Crystal record: Ag2SbTe (P-6m2)

Ag2SbTe was modelled from Cu2SbTe (P-6m2) by replacing Cu by Ag.

r2SCAN: meta-GGA DFT (our DFT code), gave the structure
HSE06: hybrid DFT (our DFT code), relaxed for itself

Computing times, on virtual CPUs of a shared Intel Xeon server
Method | k-points | One run
r2SCAN (our DFT code) | 11×11×7 | 55 s on 1 CPU
mBEEF (VASP) | 11×11×7 | not given
r2SCAN+SOC (our DFT code) | 11×11×7 | 3.6 min on 1 CPU
HSE06 (our DFT code) | 9×9×6 | 2 min on 6 CPUs
One run is the wall time to compute the 4-atom cell from scratch, at fixed geometry with those k-points, plus any analysis of its bands, orbitals and charges, which differs between methods.

The plasma energy is the unscreened one, from the bands' slopes on the Fermi surface, which was sampled on a fine grid of its own, and not on the k-mesh. It is not the plasmon's energy, which is shifted by transitions between bands. Among metals that have been measured, Drude fits to optical data mostly come within 10% of such values for simple and noble metals. They are up to about 40% lower for transition metals and their compounds, and lower still for strongly correlated ones. The mean over directions is a root mean square. The resistivity is only the part that phonons cause in a perfect, ordered crystal, by the Boltzmann equation with harmonic phonons and no thermal expansion. In tests, half of 74 compounds measured 1.1 to 2 times r2SCAN's value, or 1.2 to 2.1 times PBEsol's, in part from their defects. A quarter measured more, carbides often several times as much, and a few about a third less than was computed. The mean over directions is the inverse of the mean conductivity, and is near a polycrystal's value. HSE06 tends to make a metal's bands too wide and its moments too large, so a GGA is often nearer to measurement.

Property | Method and value
Formation energy (eV/atom) | r2SCAN gives 0.071, HSE06 gives 0.070
Volume per atom (Å³) | r2SCAN gives 24.51, HSE06 gives 24.42
Resistivity from phonons at 300 K (mean over directions), in μΩ cm | r2SCAN gives 29.1
Drude plasma energy (mean over directions), in eV | r2SCAN gives 6.42

It has no band gap in r2SCAN. It has none in HSE06 either. PBEsol in our DFT code disagrees on the resistivity from phonons at 300 K (mean over directions), giving 19.2 μΩ cm.

At 0 K, r2SCAN finds no imaginary vibration in a supercell of 128 atoms. In r2SCAN it is unstable against its elements.

The crystal is hexagonal (P-6m2). Its primitive cell in POSCAR format:
Ag2SbTe
1.0
4.4315 0 0
-2.2158 3.8378 0
0 0 5.7657
Ag Sb Te
2 1 1
Direct
0 0 0.2445
0 0 0.7555
0.3333 0.6667 0
0.6667 0.3333 0.5